Crystal record: AuInBi (P63mc)

The starting structure is a calculated one from the Alexandria database (agm002281404).

Structure relaxed by r2SCAN in our DFT code. Relaxed separately: the hybrid HSE06 (our DFT code), PBEsol (our DFT code) and the machine-learned potential PET-OMat-S.

Computing times, on virtual CPUs of a shared AMD EPYC server
Method | k-points | One run
r2SCAN (our DFT code) | 10×10×5 | 55 s on 1 CPU
r2SCAN (VASP) | 10×10×5 | not given
PBEsol (our DFT code) | 10×10×5 | 33 s on 1 CPU
r2SCAN+rVV10 (our DFT code) | 10×10×5 | 38 s on 1 CPU
MS-B86bl (VASP) | 10×10×5 | not given
HSE06 (our DFT code) | 8×8×4 | 62 s on 6 CPUs
PET-OMat-S | n/a | under 1 s on 1 CPU
One run is the wall time to compute the 6-atom cell from scratch, at fixed geometry with those k-points, plus any analysis of its bands, orbitals and charges, which differs between methods.

HSE06 tends to make a metal's bands too wide and its moments too large, so a GGA is often nearer to measurement. The density of states is a broadened average over interpolated bands, and can be 20% or more from the value at the Fermi level itself.

The crystal is hexagonal (P63mc). Its primitive cell in POSCAR format:
AuInBi
1.0
4.5375 0 0
-2.2687 3.9296 0
0 0 8.9989
In Au Bi
2 2 2
Direct
0 0 0.1186
0 0 0.6186
0.3333 0.6667 0.0019
0.6667 0.3333 0.5019
0.3333 0.6667 0.3546
0.6667 0.3333 0.8546

Property | Method and value
Formation energy (eV/atom) | r2SCAN gives −0.075, HSE06 gives −0.067, PBEsol gives −0.073, PET-OMat-S gives −0.088
Volume per atom (Å³) | r2SCAN gives 26.74, HSE06 gives 26.69, PBEsol gives 26.02, PET-OMat-S gives 27.67
Bulk modulus (GPa) | HSE06 gives 59, PBEsol gives 64, PET-OMat-S gives 51
Density of states at E_F (states/eV per atom) | r2SCAN gives 0.47, HSE06 gives 0.39, PBEsol gives 0.48
Shear modulus (GPa) | HSE06 gives 12, PET-OMat-S gives 11
Debye temperature from elasticity (K) | HSE06 gives 120, PET-OMat-S gives 115
Highest phonon at Γ (cm⁻¹) | r2SCAN gives 121, HSE06 gives 119, PBEsol gives 124, PET-OMat-S gives 116

It has no band gap in r2SCAN. It has none in HSE06 either.

At 0 K, r2SCAN finds no imaginary vibration at the zone centre, though PET-OMat-S finds a vibration that is very soft or unstable.